Relaxed structures: KCaZrNbO6

In KCaZrNbO6, every Nb atom was replaced by Ta or Bi. Each began in the structure of KCaZrNbO6, and the atoms and the lattice relaxed within its symmetry.

KCaZrNbO6 (F-43m), unstable to distortion according to a learned potential, relaxed in PBEsol (VASP):
{"group": "F-43m", "cell": {"a": 8.091}, "sites": [["Ca", "4c", 0.25, 0.25, 0.25], ["K", "4d", 0.25, 0.25, 0.75], ["Nb", "4a", 0, 0, 0], ["O", "24f", 0, 0, 0.244], ["Zr", "4b", 0, 0, 0.5]]}

KCaZrNbO6 (F-43m), unstable to distortion according to a learned potential, relaxed in AM05 (SIESTA):
{"group": "F-43m", "cell": {"a": 8.096}, "sites": [["Ca", "4c", 0.25, 0.25, 0.25], ["K", "4d", 0.25, 0.25, 0.75], ["Nb", "4a", 0, 0, 0], ["O", "24f", 0, 0, 0.2442], ["Zr", "4b", 0, 0, 0.5]]}

KCaZrTaO6 (F-43m), unstable to distortion according to a learned potential, relaxed in AM05 (SIESTA):
{"group": "F-43m", "cell": {"a": 8.091}, "sites": [["Ca", "4c", 0.25, 0.25, 0.25], ["K", "4d", 0.25, 0.25, 0.75], ["O", "24f", 0, 0, 0.244], ["Ta", "4a", 0, 0, 0], ["Zr", "4b", 0, 0, 0.5]]}

KCaZrBiO6 (F-43m), unstable to distortion according to a learned potential, relaxed in PBEsol (VASP):
{"group": "F-43m", "cell": {"a": 8.258}, "sites": [["Bi", "4a", 0, 0, 0], ["Ca", "4c", 0.25, 0.25, 0.25], ["K", "4d", 0.25, 0.25, 0.75], ["O", "24f", 0, 0, 0.251], ["Zr", "4b", 0, 0, 0.5]]}

KCaZrBiO6 (F-43m), unstable to distortion according to a learned potential, relaxed in AM05 (SIESTA):
{"group": "F-43m", "cell": {"a": 8.31}, "sites": [["Bi", "4a", 0, 0, 0], ["Ca", "4c", 0.25, 0.25, 0.25], ["K", "4d", 0.25, 0.25, 0.75], ["O", "24f", 0, 0, 0.2529], ["Zr", "4b", 0, 0, 0.5]]}

KCaZrBiO6 (F-43m), held on the lattice of KCaZrNbO6, relaxed in PBEsol (VASP):
{"group": "F-43m", "cell": {"a": 8.091}, "sites": [["Bi", "4a", 0, 0, 0], ["Ca", "4c", 0.25, 0.25, 0.25], ["K", "4d", 0.25, 0.25, 0.75], ["O", "24f", 0, 0, 0.2508], ["Zr", "4b", 0, 0, 0.5]]}

KCaZrBiO6 (F-43m), held on the lattice of KCaZrNbO6, relaxed in AM05 (SIESTA):
{"group": "F-43m", "cell": {"a": 8.096}, "sites": [["Bi", "4a", 0, 0, 0], ["Ca", "4c", 0.25, 0.25, 0.25], ["K", "4d", 0.25, 0.25, 0.75], ["O", "24f", 0, 0, 0.2525], ["Zr", "4b", 0, 0, 0.5]]}
